Relaxed structures: Fe4Pt5

One point defect at a time was put into Fe4Pt5: Fe vacancy; Pt vacancy (next to 6 Fe and 6 Pt). The perfect cell has 27 atoms. Its lattice was held, and the atoms relaxed.

A neutral Fe vacancy in Fe4Pt5 (I4/mmm), 27-atom cell, spin-polarized, relaxed in r2SCAN:
{"group": "Imm2", "cell": {"a": 8.019, "b": 11.936, "c": 8.019}, "sites": [["Fe", "2a", 0, 0, 0.3221], ["Fe", "4c", 0.1672, 0.5, 0.4996], ["Fe", "4d", 0, 0.33, 0.6665], ["Fe", "4d", 0, 0.3325, 0.337], ["Fe", "8e", 0.1652, 0.1613, 0.5026], ["Pt", "2a", 0, 0, 0.9927], ["Pt", "4c", 0.1698, 0.5, 0.1733], ["Pt", "4c", 0.1714, 0.5, 0.8319], ["Pt", "4d", 0, 0.3332, 0.0008], ["Pt", "8e", 0.1709, 0.1665, 0.1697], ["Pt", "8e", 0.1711, 0.1668, 0.8296]]}

A neutral Fe vacancy in Fe4Pt5 (I4/mmm), 27-atom cell, spin-polarized, relaxed in PBEsol:
{"group": "Imm2", "cell": {"a": 8.037, "b": 11.409, "c": 8.037}, "sites": [["Fe", "2a", 0, 0, 0.3315], ["Fe", "4c", 0.1651, 0.5, 0.4993], ["Fe", "4d", 0, 0.3336, 0.6628], ["Fe", "4d", 0, 0.3346, 0.3406], ["Fe", "8e", 0.1603, 0.1673, 0.5008], ["Pt", "2a", 0, 0, 0.9964], ["Pt", "4c", 0.17, 0.5, 0.1714], ["Pt", "4c", 0.1715, 0.5, 0.8327], ["Pt", "4d", 0, 0.3333, 0.0002], ["Pt", "8e", 0.1691, 0.1664, 0.8294], ["Pt", "8e", 0.1696, 0.1666, 0.1694]]}

A neutral Pt vacancy (next to 6 Fe and 6 Pt) in Fe4Pt5 (I4/mmm), 27-atom cell, spin-polarized, relaxed in r2SCAN:
{"group": "Fmm2", "cell": {"a": 11.341, "b": 11.936, "c": 11.341}, "sites": [["Fe", "8d", 0.1694, 0, 0.8327], ["Fe", "8d", 0.1722, 0, 0.1695], ["Fe", "16e", 0.1604, 0.1614, 0.665], ["Fe", "16e", 0.1671, 0.1712, 0.3329], ["Pt", "4a", 0, 0, 0.0032], ["Pt", "4a", 0, 0, 0.3284], ["Pt", "8c", 0, 0.1528, 0.8242], ["Pt", "8c", 0, 0.1673, 0.498], ["Pt", "8c", 0, 0.1711, 0.172], ["Pt", "8d", 0.1637, 0, 0.5056], ["Pt", "16e", 0.1714, 0.1651, 0.0007]]}

A neutral Pt vacancy (next to 6 Fe and 6 Pt) in Fe4Pt5 (I4/mmm), 27-atom cell, spin-polarized, relaxed in PBEsol:
{"group": "Fmm2", "cell": {"a": 11.366, "b": 11.409, "c": 11.366}, "sites": [["Fe", "8d", 0.1725, 0, 0.1713], ["Fe", "8d", 0.1725, 0, 0.8329], ["Fe", "16e", 0.165, 0.1627, 0.6681], ["Fe", "16e", 0.1687, 0.1691, 0.3302], ["Pt", "4a", 0, 0, 0.0019], ["Pt", "4a", 0, 0, 0.331], ["Pt", "8c", 0, 0.153, 0.8223], ["Pt", "8c", 0, 0.1667, 0.4999], ["Pt", "8c", 0, 0.1698, 0.171], ["Pt", "8d", 0.1649, 0, 0.505], ["Pt", "16e", 0.17, 0.1661, 0.9998]]}
